Relaxed structures: SrAg5

In SrAg5, every Ag atom was replaced by Zn, Pd or Cd. Each began in the structure of SrAg5, and the atoms and the lattice relaxed within its symmetry.

SrAg5 (F-43m), relaxed in PBEsol (our DFT code):
{"group": "F-43m", "cell": {"a": 7.837}, "sites": [["Ag", "4c", 0.25, 0.25, 0.25], ["Ag", "16e", 0.1243, 0.1243, 0.6243], ["Sr", "4a", 0, 0, 0]]}

SrAg5 (F-43m), relaxed in LDA (GPAW):
{"group": "F-43m", "cell": {"a": 7.724}, "sites": [["Ag", "4c", 0.25, 0.25, 0.25], ["Ag", "16e", 0.1243, 0.1243, 0.6243], ["Sr", "4a", 0, 0, 0]]}

SrAg5 (F-43m), relaxed in MS-PBEl (VASP):
{"group": "F-43m", "cell": {"a": 7.954}, "sites": [["Ag", "4c", 0.25, 0.25, 0.25], ["Ag", "16e", 0.1242, 0.1242, 0.6242], ["Sr", "4a", 0, 0, 0]]}

SrAg5 (F-43m), relaxed in HISS (our DFT code):
{"group": "F-43m", "cell": {"a": 8.034}, "sites": [["Ag", "4c", 0.25, 0.25, 0.25], ["Ag", "16e", 0.1243, 0.1243, 0.6243], ["Sr", "4a", 0, 0, 0]]}

SrAg5 (F-43m), relaxed in HSE06 (our DFT code):
{"group": "F-43m", "cell": {"a": 8.028}, "sites": [["Ag", "4c", 0.25, 0.25, 0.25], ["Ag", "16e", 0.1243, 0.1243, 0.6243], ["Sr", "4a", 0, 0, 0]]}

SrZn5 (F-43m), unstable to distortion according to a learned potential, relaxed in PBEsol (our DFT code):
{"group": "F-43m", "cell": {"a": 7.589}, "sites": [["Sr", "4a", 0, 0, 0], ["Zn", "4c", 0.25, 0.25, 0.25], ["Zn", "16e", 0.1243, 0.1243, 0.6243]]}

SrZn5 (F-43m), unstable to distortion according to a learned potential, relaxed in LDA (GPAW):
{"group": "F-43m", "cell": {"a": 7.467}, "sites": [["Sr", "4a", 0, 0, 0], ["Zn", "4c", 0.25, 0.25, 0.25], ["Zn", "16e", 0.1242, 0.1242, 0.6242]]}

SrZn5 (F-43m), unstable to distortion according to a learned potential, relaxed in MS-PBEl (VASP):
{"group": "F-43m", "cell": {"a": 7.704}, "sites": [["Sr", "4a", 0, 0, 0], ["Zn", "4c", 0.25, 0.25, 0.25], ["Zn", "16e", 0.1246, 0.1246, 0.6246]]}

SrZn5 (F-43m), unstable to distortion according to a learned potential, relaxed in HISS (our DFT code):
{"group": "F-43m", "cell": {"a": 7.753}, "sites": [["Sr", "4a", 0, 0, 0], ["Zn", "4c", 0.25, 0.25, 0.25], ["Zn", "16e", 0.124, 0.124, 0.624]]}

SrZn5 (F-43m), unstable to distortion according to a learned potential, relaxed in HSE06 (our DFT code):
{"group": "F-43m", "cell": {"a": 7.798}, "sites": [["Sr", "4a", 0, 0, 0], ["Zn", "4c", 0.25, 0.25, 0.25], ["Zn", "16e", 0.124, 0.124, 0.624]]}

SrPd5 (F-43m), relaxed in PBEsol (our DFT code):
{"group": "F-43m", "cell": {"a": 7.484}, "sites": [["Pd", "4c", 0.25, 0.25, 0.25], ["Pd", "16e", 0.1244, 0.1244, 0.6244], ["Sr", "4a", 0, 0, 0]]}

SrPd5 (F-43m), relaxed in LDA (GPAW):
{"group": "F-43m", "cell": {"a": 7.41}, "sites": [["Pd", "4c", 0.25, 0.25, 0.25], ["Pd", "16e", 0.1243, 0.1243, 0.6243], ["Sr", "4a", 0, 0, 0]]}

SrPd5 (F-43m), relaxed in r2SCAN (our DFT code):
{"group": "F-43m", "cell": {"a": 7.559}, "sites": [["Pd", "4c", 0.25, 0.25, 0.25], ["Pd", "16e", 0.1243, 0.1243, 0.6243], ["Sr", "4a", 0, 0, 0]]}

SrPd5 (F-43m), relaxed in MS-PBEl (VASP):
{"group": "F-43m", "cell": {"a": 7.552}, "sites": [["Pd", "4c", 0.25, 0.25, 0.25], ["Pd", "16e", 0.1242, 0.1242, 0.6242], ["Sr", "4a", 0, 0, 0]]}

SrPd5 (F-43m), relaxed in HISS (our DFT code):
{"group": "F-43m", "cell": {"a": 7.576}, "sites": [["Pd", "4c", 0.25, 0.25, 0.25], ["Pd", "16e", 0.1244, 0.1244, 0.6244], ["Sr", "4a", 0, 0, 0]]}

SrPd5 (F-43m), relaxed in HSE06 (our DFT code):
{"group": "F-43m", "cell": {"a": 7.573}, "sites": [["Pd", "4c", 0.25, 0.25, 0.25], ["Pd", "16e", 0.1244, 0.1244, 0.6244], ["Sr", "4a", 0, 0, 0]]}

SrCd5 (F-43m), unstable to distortion according to a learned potential, relaxed in LDA (GPAW):
{"group": "F-43m", "cell": {"a": 8.196}, "sites": [["Cd", "4c", 0.25, 0.25, 0.25], ["Cd", "16e", 0.1248, 0.1248, 0.6248], ["Sr", "4a", 0, 0, 0]]}

SrCd5 (F-43m), unstable to distortion according to a learned potential, relaxed in r2SCAN (our DFT code):
{"group": "F-43m", "cell": {"a": 8.454}, "sites": [["Cd", "4c", 0.25, 0.25, 0.25], ["Cd", "16e", 0.1249, 0.1249, 0.6249], ["Sr", "4a", 0, 0, 0]]}

SrCd5 (F-43m), unstable to distortion according to a learned potential, relaxed in MS-PBEl (VASP):
{"group": "F-43m", "cell": {"a": 8.48}, "sites": [["Cd", "4c", 0.25, 0.25, 0.25], ["Cd", "16e", 0.1249, 0.1249, 0.6249], ["Sr", "4a", 0, 0, 0]]}

SrCd5 (F-43m), unstable to distortion according to a learned potential, relaxed in HISS (our DFT code):
{"group": "F-43m", "cell": {"a": 8.502}, "sites": [["Cd", "4c", 0.25, 0.25, 0.25], ["Cd", "16e", 0.1248, 0.1248, 0.6248], ["Sr", "4a", 0, 0, 0]]}

SrCd5 (F-43m), unstable to distortion according to a learned potential, relaxed in HSE06 (our DFT code):
{"group": "F-43m", "cell": {"a": 8.543}, "sites": [["Cd", "4c", 0.25, 0.25, 0.25], ["Cd", "16e", 0.1247, 0.1247, 0.6247], ["Sr", "4a", 0, 0, 0]]}

SrZn5 (F-43m), held on the lattice of SrAg5, relaxed in PBEsol (our DFT code):
{"group": "F-43m", "cell": {"a": 7.837}, "sites": [["Sr", "4a", 0, 0, 0], ["Zn", "4c", 0.25, 0.25, 0.25], ["Zn", "16e", 0.1241, 0.1241, 0.6241]]}

SrZn5 (F-43m), held on the lattice of SrAg5, relaxed in LDA (GPAW):
{"group": "F-43m", "cell": {"a": 7.724}, "sites": [["Sr", "4a", 0, 0, 0], ["Zn", "4c", 0.25, 0.25, 0.25], ["Zn", "16e", 0.1241, 0.1241, 0.6241]]}

SrZn5 (F-43m), held on the lattice of SrAg5, relaxed in r2SCAN (our DFT code):
{"group": "F-43m", "cell": {"a": 7.941}, "sites": [["Sr", "4a", 0, 0, 0], ["Zn", "4c", 0.25, 0.25, 0.25], ["Zn", "16e", 0.1242, 0.1242, 0.6242]]}

SrZn5 (F-43m), held on the lattice of SrAg5, relaxed in MS-PBEl (VASP):
{"group": "F-43m", "cell": {"a": 7.954}, "sites": [["Sr", "4a", 0, 0, 0], ["Zn", "4c", 0.25, 0.25, 0.25], ["Zn", "16e", 0.1228, 0.1228, 0.6228]]}

SrZn5 (F-43m), held on the lattice of SrAg5, relaxed in HISS (our DFT code):
{"group": "F-43m", "cell": {"a": 8.034}, "sites": [["Sr", "4a", 0, 0, 0], ["Zn", "4c", 0.25, 0.25, 0.25], ["Zn", "16e", 0.1238, 0.1238, 0.6238]]}

SrZn5 (F-43m), held on the lattice of SrAg5, relaxed in HSE06 (our DFT code):
{"group": "F-43m", "cell": {"a": 8.028}, "sites": [["Sr", "4a", 0, 0, 0], ["Zn", "4c", 0.25, 0.25, 0.25], ["Zn", "16e", 0.1239, 0.1239, 0.6239]]}
